Relaxed structures: SnGeTe2

In SnGeTe2, every Te atom was replaced by S or Se. Each began in the structure of SnGeTe2, and the atoms and the lattice relaxed within its symmetry.

SnGeSe2 (Pm), relaxed in PBEsol (VASP):
{"group": "Pm", "cell": {"a": 4.177, "b": 4.036, "c": 5.836, "beta": 90.48}, "sites": [["Ge", "1a", 0.9812, 0, 0.0106], ["Se", "1a", 0.0257, 0, 0.4674], ["Se", "1b", 0.5622, 0.5, 0.9863], ["Sn", "1b", 0.5148, 0.5, 0.4937]]}
